Relaxed structures: Si3N4

In Si3N4, every Si atom was replaced by Ge or Sn. Each began in the structure of Si3N4, and the atoms and the lattice relaxed within its symmetry.

Sn3N4 (P63/m), relaxed in LDA (VASP):
{"group": "P6_3/m", "cell": {"a": 8.766, "c": 3.413}, "sites": [["N", "2d", "1/3", "2/3", 0.75], ["N", "6h", 0.0106, 0.3289, 0.25], ["Sn", "6h", 0.1535, 0.4083, 0.75]]}
